Relaxed structures: ZrOsAs

In ZrOsAs, one As atom in 9 (next to 6 Os and 3 Zr) was replaced by Al, P or Sb. All runs used one cell of 27 atoms, in which the atoms and the lattice relaxed.

ZrOsAs (P31m), relaxed in r2SCAN:
{"group": "P31m", "cell": {"a": 6.574, "c": 3.977}, "sites": [["As", "1a", 0, 0, 0.0004], ["As", "2b", "1/3", "2/3", 0.4997], ["Os", "3c", 0, 0.7553, 0.5004], ["Zr", "3c", 0, 0.4193, 0.9997]]}

ZrOsAs (P31m), relaxed in PBEsol:
{"group": "P31m", "cell": {"a": 6.542, "c": 3.945}, "sites": [["As", "1a", 0, 0, 0.0003], ["As", "2b", "1/3", "2/3", 0.4998], ["Os", "3c", 0, 0.756, 0.5002], ["Zr", "3c", 0, 0.4189, 0.9998]]}

ZrOsAs (P31m), relaxed in HSE06:
{"group": "P31m", "cell": {"a": 6.545, "c": 3.953}, "sites": [["As", "1a", 0, 0, 0.0011], ["As", "2b", "1/3", "2/3", 0.499], ["Os", "3c", 0, 0.2453, 0.5011], ["Zr", "3c", 0, 0.58, 0.9992]]}

ZrOsAs (P31m), relaxed in HSE03:
{"group": "P31m", "cell": {"a": 6.552, "c": 3.955}, "sites": [["As", "1a", 0, 0, 0.0003], ["As", "2b", "1/3", "2/3", 0.4996], ["Os", "3c", 0, 0.2451, 0.5004], ["Zr", "3c", 0, 0.5803, 0.9997]]}

Al substituting for As (next to 6 Os and 3 Zr) in ZrOsAs (P31m), 1 in 9, relaxed in r2SCAN:
{"group": "R3m", "cell": {"a": 11.406, "c": 11.909}, "sites": [["Al", "3a", 0, 0, 0.0072], ["As", "3a", 0, 0, 0.3406], ["As", "3a", 0, 0, 0.6723], ["As", "18c", 0.0004, 0.3342, 0.8275], ["Os", "9b", 0.1619, 0.0809, 0.8382], ["Os", "9b", 0.1627, 0.0813, 0.1745], ["Os", "9b", 0.1634, 0.0817, 0.5072], ["Zr", "9b", 0.0492, 0.5246, 0.3289], ["Zr", "9b", 0.0533, 0.5267, 0.9958], ["Zr", "9b", 0.0541, 0.527, 0.6605]]}

Al substituting for As (next to 6 Os and 3 Zr) in ZrOsAs (P31m), 1 in 9, relaxed in PBEsol:
{"group": "R3m", "cell": {"a": 11.343, "c": 11.813}, "sites": [["Al", "3a", 0, 0, 0.0031], ["As", "3a", 0, 0, 0.337], ["As", "3a", 0, 0, 0.6693], ["As", "18c", 0.0002, 0.3337, 0.8306], ["Os", "9b", 0.1617, 0.0809, 0.835], ["Os", "9b", 0.1621, 0.081, 0.1707], ["Os", "9b", 0.1629, 0.0815, 0.5034], ["Zr", "9b", 0.0505, 0.5252, 0.3315], ["Zr", "9b", 0.0533, 0.5266, 0.6637], ["Zr", "9b", 0.0536, 0.5268, 0.9979]]}

Al substituting for As (next to 6 Os and 3 Zr) in ZrOsAs (P31m), 1 in 9, relaxed in HSE06:
{"group": "R3m", "cell": {"a": 11.355, "c": 11.84}, "sites": [["Al", "3a", 0, 0, 0.0052], ["As", "3a", 0, 0, 0.3387], ["As", "3a", 0, 0, 0.6704], ["As", "18c", 0.0002, 0.333, 0.1625], ["Os", "9b", 0.1625, 0.0813, 0.8356], ["Os", "9b", 0.1631, 0.0816, 0.1736], ["Os", "9b", 0.1636, 0.0818, 0.5051], ["Zr", "9b", 0.0487, 0.5243, 0.3303], ["Zr", "9b", 0.0527, 0.5264, 0.9968], ["Zr", "9b", 0.0535, 0.5268, 0.6623]]}

Al substituting for As (next to 6 Os and 3 Zr) in ZrOsAs (P31m), 1 in 9, relaxed in HSE03:
{"group": "R3m", "cell": {"a": 11.364, "c": 11.847}, "sites": [["Al", "3a", 0, 0, 0.0049], ["As", "3a", 0, 0, 0.3386], ["As", "3a", 0, 0, 0.6703], ["As", "18c", 0.0003, 0.3331, 0.1626], ["Os", "9b", 0.1624, 0.0812, 0.8356], ["Os", "9b", 0.163, 0.0815, 0.1732], ["Os", "9b", 0.1635, 0.0818, 0.505], ["Zr", "9b", 0.0489, 0.5244, 0.3305], ["Zr", "9b", 0.0529, 0.5264, 0.9969], ["Zr", "9b", 0.0535, 0.5268, 0.6624]]}

P substituting for As (next to 6 Os and 3 Zr) in ZrOsAs (P31m), 1 in 9, relaxed in r2SCAN:
{"group": "R3m", "cell": {"a": 11.395, "c": 11.808}, "sites": [["As", "3a", 0, 0, 0.3298], ["As", "3a", 0, 0, 0.6685], ["As", "18c", 0.0004, 0.3334, 0.8339], ["Os", "9b", 0.1609, 0.0804, 0.8393], ["Os", "9b", 0.1611, 0.0805, 0.1596], ["Os", "9b", 0.1629, 0.0815, 0.4991], ["P", "3a", 0, 0, 0.9996], ["Zr", "9b", 0.0545, 0.5273, 0.0008], ["Zr", "9b", 0.0561, 0.528, 0.3336], ["Zr", "9b", 0.057, 0.5285, 0.6672]]}

P substituting for As (next to 6 Os and 3 Zr) in ZrOsAs (P31m), 1 in 9, relaxed in PBEsol:
{"group": "R3m", "cell": {"a": 11.342, "c": 11.709}, "sites": [["As", "3a", 0, 0, 0.3302], ["As", "3a", 0, 0, 0.6692], ["As", "18c", 0.0001, 0.3336, 0.5001], ["Os", "9b", 0.1607, 0.0803, 0.8397], ["Os", "9b", 0.1608, 0.0804, 0.1602], ["Os", "9b", 0.1623, 0.0812, 0.4995], ["P", "3a", 0, 0, 0], ["Zr", "9b", 0.0547, 0.5274, 0], ["Zr", "9b", 0.0566, 0.5283, 0.3335], ["Zr", "9b", 0.0567, 0.5283, 0.6669]]}

P substituting for As (next to 6 Os and 3 Zr) in ZrOsAs (P31m), 1 in 9, relaxed in HSE06:
{"group": "R3m", "cell": {"a": 11.343, "c": 11.744}, "sites": [["As", "3a", 0, 0, 0.3298], ["As", "3a", 0, 0, 0.6682], ["As", "18c", 0.0004, 0.3334, 0.8342], ["Os", "9b", 0.1614, 0.0807, 0.8387], ["Os", "9b", 0.1616, 0.0808, 0.1596], ["Os", "9b", 0.1633, 0.0817, 0.4986], ["P", "3a", 0, 0, 0.9992], ["Zr", "9b", 0.0542, 0.5271, 0.001], ["Zr", "9b", 0.0557, 0.5278, 0.3338], ["Zr", "9b", 0.0566, 0.5283, 0.6674]]}

P substituting for As (next to 6 Os and 3 Zr) in ZrOsAs (P31m), 1 in 9, relaxed in HSE03:
{"group": "R3m", "cell": {"a": 11.354, "c": 11.748}, "sites": [["As", "3a", 0, 0, 0.33], ["As", "3a", 0, 0, 0.6684], ["As", "18c", 0.0004, 0.3334, 0.834], ["Os", "9b", 0.1612, 0.0806, 0.839], ["Os", "9b", 0.1614, 0.0807, 0.1599], ["Os", "9b", 0.1632, 0.0816, 0.4989], ["P", "3a", 0, 0, 0.9995], ["Zr", "9b", 0.0544, 0.5272, 0.0008], ["Zr", "9b", 0.0558, 0.5279, 0.3336], ["Zr", "9b", 0.0568, 0.5284, 0.6673]]}

Sb substituting for As (next to 6 Os and 3 Zr) in ZrOsAs (P31m), 1 in 9, relaxed in r2SCAN:
{"group": "R3m", "cell": {"a": 11.409, "c": 12.109}, "sites": [["As", "3a", 0, 0, 0.329], ["As", "3a", 0, 0, 0.6597], ["As", "18c", 0.0001, 0.3349, 0.1726], ["Os", "9b", 0.1627, 0.0813, 0.4948], ["Os", "9b", 0.1662, 0.0831, 0.1662], ["Os", "9b", 0.1664, 0.0832, 0.8188], ["Sb", "3a", 0, 0, 0.9921], ["Zr", "9b", 0.0426, 0.5213, 0.6731], ["Zr", "9b", 0.0513, 0.5256, 0.3393], ["Zr", "9b", 0.0547, 0.5273, 0.0022]]}

Sb substituting for As (next to 6 Os and 3 Zr) in ZrOsAs (P31m), 1 in 9, relaxed in PBEsol:
{"group": "R3m", "cell": {"a": 11.344, "c": 12.017}, "sites": [["As", "3a", 0, 0, 0.3328], ["As", "3a", 0, 0, 0.6623], ["As", "18c", 0.0002, 0.3345, 0.1697], ["Os", "9b", 0.1624, 0.0812, 0.4982], ["Os", "9b", 0.1651, 0.0825, 0.1695], ["Os", "9b", 0.1659, 0.0829, 0.8222], ["Sb", "3a", 0, 0, 0.9951], ["Zr", "9b", 0.0433, 0.5216, 0.6703], ["Zr", "9b", 0.0514, 0.5257, 0.3365], ["Zr", "9b", 0.0544, 0.5272, 0.0005]]}

Sb substituting for As (next to 6 Os and 3 Zr) in ZrOsAs (P31m), 1 in 9, relaxed in HSE06:
{"group": "R3m", "cell": {"a": 11.355, "c": 12.037}, "sites": [["As", "3a", 0, 0, 0.331], ["As", "3a", 0, 0, 0.6616], ["As", "18c", 0.0003, 0.335, 0.1711], ["Os", "9b", 0.1632, 0.0816, 0.4962], ["Os", "9b", 0.1663, 0.0832, 0.1682], ["Os", "9b", 0.1666, 0.0833, 0.8205], ["Sb", "3a", 0, 0, 0.9939], ["Zr", "9b", 0.0424, 0.5212, 0.6715], ["Zr", "9b", 0.0509, 0.5255, 0.3383], ["Zr", "9b", 0.0538, 0.5269, 0.001]]}

Sb substituting for As (next to 6 Os and 3 Zr) in ZrOsAs (P31m), 1 in 9, relaxed in HSE03:
{"group": "R3m", "cell": {"a": 11.366, "c": 12.041}, "sites": [["As", "3a", 0, 0, 0.3311], ["As", "3a", 0, 0, 0.6615], ["As", "18c", 0.0003, 0.3349, 0.171], ["Os", "9b", 0.163, 0.0815, 0.4963], ["Os", "9b", 0.1662, 0.0831, 0.1682], ["Os", "9b", 0.1665, 0.0833, 0.8206], ["Sb", "3a", 0, 0, 0.9939], ["Zr", "9b", 0.0426, 0.5213, 0.6715], ["Zr", "9b", 0.0511, 0.5255, 0.3381], ["Zr", "9b", 0.054, 0.527, 0.0011]]}
